Relaxed structures: TiIrGe

One point defect at a time was put into TiIrGe: Ge vacancy; Ti-on-Ge antisite; C interstitial. The perfect cell has 24 atoms. Its lattice was held, and the atoms relaxed.

A neutral Ge vacancy in TiIrGe (Pnma), 24-atom cell, relaxed in r2SCAN:
23
Lattice="-6.2955 3.943 0 6.2955 3.943 0 0 -3.943 -7.3622" pbc="T T T"
Ir 4.165 0.986 -6.956
Ir -2.187 0.986 -6.786
Ge -4.746 0.986 -6.498
Ge 1.773 0.986 -6.342
Ti -0.275 -0.647 -5.914
Ti -0.275 2.619 -5.914
Ti -3.19 2.771 -5.082
Ti 3.105 3.143 -5.082
Ge 4.953 0.986 -4.651
Ir 0.867 0.986 -4.083
Ir 1.142 4.929 -4.105
Ir -1.134 -0.873 -3.322
Ir -1.134 2.844 -3.322
Ge -4.847 2.962 -2.774
Ge 1.448 2.953 -2.774
Ti -2.74 0.986 -2.477
Ti 3.267 0.986 -2.325
Ti 0.108 0.986 -1.387
Ti 0.283 4.929 -1.284
Ge 4.631 2.907 -0.903
Ge -1.665 3.007 -0.903
Ir -4.157 2.948 -0.443
Ir 2.139 2.967 -0.443

A neutral Ge vacancy in TiIrGe (Pnma), 24-atom cell, relaxed in PBEsol:
23
Lattice="-6.2305 3.9338 0 6.2305 3.9338 0 0 -3.9338 -7.3443" pbc="T T T"
Ir 4.137 0.983 -6.954
Ir -2.175 0.983 -6.769
Ge -4.73 0.983 -6.479
Ge 1.747 0.983 -6.338
Ti -0.263 -0.684 -5.89
Ti -0.263 2.651 -5.89
Ti -3.165 2.76 -5.06
Ti 3.066 3.14 -5.06
Ge 4.836 0.983 -4.613
Ir 0.841 0.983 -4.089
Ir 1.088 4.917 -4.089
Ir -1.095 -0.857 -3.313
Ir -1.095 2.824 -3.313
Ge 1.47 2.943 -2.772
Ge -4.76 2.958 -2.772
Ti -2.726 0.983 -2.46
Ti 3.224 0.983 -2.311
Ti 0.118 0.983 -1.393
Ti 0.264 4.917 -1.327
Ge 4.602 2.892 -0.904
Ge -1.628 3.009 -0.904
Ir -4.105 2.94 -0.433
Ir 2.126 2.961 -0.433

A neutral Ti-on-Ge antisite in TiIrGe (Pnma), 24-atom cell, relaxed in r2SCAN:
24
Lattice="-6.2955 3.943 0 6.2955 3.943 0 0 -3.943 -7.3622" pbc="T T T"
Ir 4.146 0.986 -6.915
Ir -2.18 0.986 -6.838
Ge 1.572 0.986 -6.564
Ge -4.625 0.986 -6.416
Ti -0.172 -0.948 -6.016
Ti -0.172 2.919 -6.016
Ti 2.956 -0.776 -5.085
Ti 2.956 2.748 -5.085
Ge 4.89 0.986 -4.577
Ti -1.683 0.986 -4.49
Ir 0.871 0.986 -4.216
Ir 1.182 4.929 -4.046
Ir -0.947 -0.979 -3.267
Ir -0.947 2.95 -3.267
Ge 1.524 2.878 -2.792
Ge -4.771 3.036 -2.792
Ti 3.353 0.986 -2.366
Ti -3.162 0.986 -2.07
Ti 0.161 0.986 -1.395
Ti 0.142 4.929 -1.386
Ge 4.681 2.925 -0.911
Ge -1.614 2.989 -0.911
Ir 2.217 2.942 -0.464
Ir -4.079 2.972 -0.464

A neutral Ti-on-Ge antisite in TiIrGe (Pnma), 24-atom cell, relaxed in PBEsol:
24
Lattice="-6.2305 3.9338 0 6.2305 3.9338 0 0 -3.9338 -7.3443" pbc="T T T"
Ir 4.09 0.983 -6.9
Ir -2.157 0.983 -6.842
Ge 1.533 0.983 -6.538
Ge -4.597 0.983 -6.408
Ti -0.172 -0.959 -5.988
Ti -0.172 2.926 -5.988
Ti 2.919 -0.777 -5.075
Ti 2.919 2.744 -5.075
Ge 4.829 0.983 -4.564
Ti -1.693 0.983 -4.494
Ir 0.854 0.983 -4.188
Ir 1.162 4.917 -4.04
Ir -0.94 -0.97 -3.264
Ir -0.94 2.937 -3.264
Ge 1.531 2.878 -2.781
Ge -4.699 3.023 -2.781
Ti 3.318 0.983 -2.344
Ti -3.093 0.983 -2.084
Ti 0.169 0.983 -1.404
Ti 0.147 4.917 -1.399
Ge 4.651 2.927 -0.906
Ge -1.58 2.974 -0.906
Ir 2.191 2.938 -0.449
Ir -4.039 2.963 -0.449

A neutral C interstitial in TiIrGe (Pnma), 24-atom cell, relaxed in r2SCAN:
25
Lattice="-6.2955 3.943 0 6.2955 3.943 0 0 -3.943 -7.3622" pbc="T T T"
Ir -2.182 0.978 -6.926
Ir 4.113 0.994 -6.926
Ge 1.668 0.934 -6.471
Ge -4.628 1.037 -6.471
Ti -0.157 -0.986 -6.059
Ti -0.04 2.957 -5.901
Ti -3.323 2.957 -5.064
Ti 3.002 2.957 -4.94
Ge -1.484 0.975 -4.627
Ge 4.811 0.996 -4.627
Ir 0.955 0.95 -4.136
Ir 0.955 4.964 -4.136
Ir -1.078 2.957 -3.274
Ir -0.995 -0.986 -3.181
Ge 1.32 2.957 -2.834
Ge -4.801 2.957 -2.732
C 3.327 2.957 -2.58
Ti 3.318 0.936 -2.354
Ti -2.977 1.036 -2.354
Ti 0.182 1.029 -1.331
Ti 0.182 4.886 -1.331
Ge -1.636 2.957 -0.893
Ge 4.841 2.957 -0.736
Ir 2.271 2.957 -0.565
Ir -4.145 2.957 -0.379

A neutral C interstitial in TiIrGe (Pnma), 24-atom cell, relaxed in PBEsol:
25
Lattice="-6.2305 3.9338 0 6.2305 3.9338 0 0 -3.9338 -7.3443" pbc="T T T"
Ir -2.158 0.974 -6.921
Ir 4.072 0.993 -6.921
Ge 1.634 0.93 -6.455
Ge -4.596 1.037 -6.455
Ti -0.164 -0.983 -6.032
Ti -0.046 2.95 -5.872
Ti -3.293 2.95 -5.063
Ti 2.966 2.95 -4.931
Ge -1.492 0.972 -4.617
Ge 4.739 0.995 -4.617
Ir 0.938 0.942 -4.12
Ir 0.938 4.958 -4.12
Ir -1.074 2.95 -3.275
Ir -0.983 -0.983 -3.179
Ge 1.311 2.95 -2.832
Ge -4.729 2.95 -2.723
C 3.303 2.95 -2.557
Ti 3.285 0.931 -2.337
Ti -2.946 1.036 -2.337
Ti 0.186 1.027 -1.34
Ti 0.186 4.873 -1.34
Ge -1.603 2.95 -0.896
Ge 4.825 2.95 -0.731
Ir 2.259 2.95 -0.565
Ir -4.098 2.95 -0.369
